Relaxed structures: SnSiO4

Biaxial strain was applied to SnSiO4 in the (100) plane. Positive strain is tensile. Indices refer to the conventional cell of the ordered crystal (C2). The atoms and the rest of the lattice relaxed, so that the only stress is the imposed one.

SnSiO4 (C2), -3% biaxial strain in the (100) plane, relaxed in PBE (VASP):
{"group": "C2", "cell": {"a": 5.368, "b": 9.146, "c": 8.733, "beta": 90.29}, "sites": [["O", "2a", 0, 0.6446, 0], ["O", "2b", 0, 0.3544, 0.5], ["O", "4c", 0.1085, 0.3073, 0.2076], ["O", "4c", 0.1758, 0.7047, 0.3382], ["O", "4c", 0.2359, 0.9841, 0.2749], ["Si", "4c", 0.1175, 0.3361, 0.67], ["Sn", "4c", 0.1148, 0.6683, 0.7933]]}

SnSiO4 (C2), -1.5% biaxial strain in the (100) plane, relaxed in PBE (VASP):
{"group": "C2", "cell": {"a": 5.341, "b": 9.287, "c": 8.867, "beta": 90.57}, "sites": [["O", "2a", 0, 0.364, 0], ["O", "2b", 0, 0.6487, 0.5], ["O", "4c", 0.1237, 0.6915, 0.7887], ["O", "4c", 0.1842, 0.2921, 0.667], ["O", "4c", 0.2499, 0.5145, 0.2785], ["Si", "4c", 0.1082, 0.6624, 0.3306], ["Sn", "4c", 0.1052, 0.3331, 0.2062]]}

SnSiO4 (C2), +1.5% biaxial strain in the (100) plane, relaxed in PBE (VASP):
{"group": "C2", "cell": {"a": 5.305, "b": 9.57, "c": 9.137, "beta": 91.24}, "sites": [["O", "2a", 0, 0.3667, 0], ["O", "2b", 0, 0.6507, 0.5], ["O", "4c", 0.1558, 0.6919, 0.7787], ["O", "4c", 0.2053, 0.2874, 0.6767], ["O", "4c", 0.2174, 0.5144, 0.2791], ["Si", "4c", 0.0871, 0.6611, 0.331], ["Sn", "4c", 0.0842, 0.3364, 0.205]]}

SnSiO4 (C2), +3% biaxial strain in the (100) plane, relaxed in PBE (VASP):
{"group": "C2", "cell": {"a": 5.298, "b": 9.712, "c": 9.272, "beta": 91.42}, "sites": [["O", "2a", 0, 0.3665, 0], ["O", "2b", 0, 0.6519, 0.5], ["O", "4c", 0.1766, 0.6919, 0.7723], ["O", "4c", 0.1966, 0.5146, 0.2786], ["O", "4c", 0.2214, 0.2857, 0.6835], ["Si", "4c", 0.0732, 0.6607, 0.3309], ["Sn", "4c", 0.0709, 0.3378, 0.2043]]}

SnSiO4 (C2), +3% biaxial strain in the (100) plane, other dimensions held, relaxed in PBE (VASP):
{"group": "C2", "cell": {"a": 5.32, "b": 9.712, "c": 9.273, "beta": 90.93}, "sites": [["O", "2a", 0, 0.3622, 0], ["O", "2b", 0, 0.6502, 0.5], ["O", "4c", 0.1747, 0.6936, 0.7712], ["O", "4c", 0.1959, 0.5155, 0.2761], ["O", "4c", 0.2206, 0.2857, 0.6826], ["Si", "4c", 0.0734, 0.6612, 0.3307], ["Sn", "4c", 0.0714, 0.3378, 0.2043]]}
